Relaxed structures: PtSnS

Shear strain was applied to PtSnS between [110] and [001]. The strain is the decrease of the right angle between them, in hundredths of a radian. Indices refer to the conventional cell of the ordered crystal (P213). Only the atoms relaxed in the strained cells.

PtSnS (P213), +1.12% shear strain between [110] and [001], relaxed in PBEsol (VASP):
12
Lattice="4.3211 0.0242 4.3211 4.3211 0.0242 -4.3211 0.0342 6.1109 0" pbc="T T T"
S 4.339 2.352 -3.293
Pt 6.376 3.179 -2.159
Sn 3.241 5.383 -2.161
Sn 6.481 0.777 -1.112
Pt 0.123 0.087 0.001
Sn 3.287 2.337 0
S 5.368 3.807 0
Pt 4.356 6.046 0.122
S 2.195 5.396 1.131
Pt 6.5 3.007 2.036
S 5.454 0.763 2.161
Sn 4.337 3.822 3.273

PtSnS (P213), +2.25% shear strain between [110] and [001], relaxed in PBEsol (VASP):
12
Lattice="4.3211 0.0486 4.3211 4.3211 0.0486 -4.3211 0.0687 6.1109 0" pbc="T T T"
S 4.357 2.375 -3.293
Pt 6.394 3.216 -2.158
Sn 3.274 5.396 -2.161
Sn 6.479 0.813 -1.111
Pt 0.124 0.086 0.002
Sn 3.302 2.361 -0.001
S 5.386 3.832 0.001
Pt 4.392 6.069 0.12
S 2.23 5.409 1.131
Pt 6.518 3.045 2.035
S 5.455 0.799 2.162
Sn 4.354 3.847 3.273

PtSnS (P213), +3.38% shear strain between [110] and [001], relaxed in PBEsol (VASP):
12
Lattice="4.3211 0.073 4.3211 4.3211 0.073 -4.3211 0.1033 6.1109 0" pbc="T T T"
S 4.375 2.399 -3.294
Pt 6.413 3.253 -2.156
Sn 3.306 5.41 -2.162
Sn 6.478 0.849 -1.111
Pt 0.124 0.086 0.003
Sn 3.317 2.385 -0.001
S 5.405 3.856 0.001
Pt 4.427 6.092 0.119
S 2.266 5.422 1.13
Pt 6.537 3.084 2.034
S 5.455 0.835 2.162
Sn 4.371 3.872 3.274
